Orthorhombic GdOsB2 from first principles

The starting structure is Materials Project mp-1188331.

VASP relaxed the atoms and the lattice in PBE+U, with PBE PAW potentials (B, Gd, Os), a 520 eV cutoff, Gaussian smearing of 0.1 eV, U = 6 eV on Gd f and 5×5×4 k-points along the computed cell's own vectors. The spins are collinear and spin–orbit coupling is left out, so no moment has an orbital part. An atom's moment is the part within a sphere round it, so the atoms' moments needn't add up to the cell's. In a test, a search of spin orders like the one below ended with antiparallel spins for three in four known antiferromagnets, and with parallel ones for seven in eight ferromagnets.

Computing times, on virtual CPUs of a shared Intel Xeon server
Method | k-points | Work | Runs | Total CPU time
PBE+U (VASP) | 5×5×4 | 1 cell of 16 atoms, relaxed | 5 | 4.2 h
A total includes any relaxation, mostly from another method's geometry, and further runs for band edges, spin states, other properties or references, whose cells and meshes can differ.

The PBE+U formation energy is against the pure elements, each relaxed by the same method, and has no fitted corrections. In a test on known compounds, such values lay typically 0.05 eV per atom from measured enthalpies, and over 0.18 in one case of ten. It doesn't show whether the crystal is stable against other compounds.

Property | Method and value
Net spin moment of the 16-atom cell | PBE+U gives 28.05 μB
Formation energy | PBE+U gives −0.483 eV/atom
Volume | PBE+U gives 12.82 Å³ per atom

In PBE+U the state given has parallel spins, and no gap or one of under 0.1 eV. Its spins started with sizes of 7 μB on Gd. The crystal was first relaxed from a start with parallel spins, and two other patterns of signs were then tried at that geometry. The first state is the one given. The nearest other had antiparallel spins that cancel, and lay 5 meV per atom of Gd above it. So small a difference leaves the true order open. The relaxation kept the symmetry of the atoms and their starting spins. Any distortions of under 0.02 Å were then averaged out.

The crystal is orthorhombic, Pnma (No. 62), with a = 5.956 Å, b = 5.357 Å, c = 6.428 Å. These and the sites are of the conventional cell, and the computed one has 16 atoms.

Element | Site | Position | Spin moment in PBE+U (μB)
B | 8d | 0.1337, 0.5833, 0.0406 | −0.02
Gd | 4c | 0.0097, 1/4, 0.3372 | 6.89
Os | 4c | 0.1777, 1/4, 0.8187 | −0.09